Computed properties of Ba2InVO6 (Fm-3m)

This crystal was derived from Ba2InTaO6 (Fm-3m) by replacing Ta by V.

How was it computed?
We optimised the atoms and lattice with plane-wave r2SCAN in VASP, keeping the symmetry. We then ran the hybrid HSEsol (VASP) on the result. For comparison we relaxed it with PBEsol (VASP).

Computing times, on virtual CPUs of a shared Intel Xeon server
Method | k-points | One run
r2SCAN (VASP) | 6×6×6 | not given
r2SCAN (GPAW) | 6×6×6 | 5.1 min on 6 CPUs
PBEsol (VASP) | 6×6×6 | not given
mBJ (VASP) | 6×6×6 | not given
HSEsol (VASP) | 3×3×3 | not given
One run is the wall time to compute the 10-atom cell from scratch, at fixed geometry with those k-points, plus any analysis of its bands, orbitals and charges, which differs between methods.

For the thermal conductivity, force constants were fitted to randomly displaced supercells, with k-meshes of their own, for the phonons' Boltzmann equation with three-phonon, four-phonon and isotope scattering. The crystal is perfect, ordered and at its 0 K volume, and conduction by electrons is left out. With PBEsol, half of 51 measured crystals came within a fifth and nine in ten within a factor of 1.7, not counting the softest and most anharmonic, for which no value is given.

What does the calculation predict?
Property | r2SCAN | HSEsol | PBEsol
Band gap (eV) | 2.02 | 3.06 | 1.74
Formation energy (eV/atom) | −2.741 | n/a | −2.558
Volume per atom (Å³) | 13.40 | n/a | 13.19
Mean lattice thermal conductivity at 300 K (W/(m K)) | n/a | n/a | 4.35

In r2SCAN the valence edge is mainly O p; the conduction edge is mainly V d.

What is known of its stability?
At 0 K, PBEsol finds no imaginary vibration at the zone centre.

Where are the atoms?
data_Ba2InVO6
_symmetry_space_group_name_H-M 'Fm-3m'
_symmetry_Int_Tables_number 225
_cell_length_a 8.123
_cell_length_b 8.123
_cell_length_c 8.123
_cell_angle_alpha 90
_cell_angle_beta 90
_cell_angle_gamma 90
loop_
_atom_site_label
_atom_site_fract_x
_atom_site_fract_y
_atom_site_fract_z
O1 0 0 0.2668
In1 0 0 0
Ba1 0.25 0.25 0.25
V1 0 0 0.5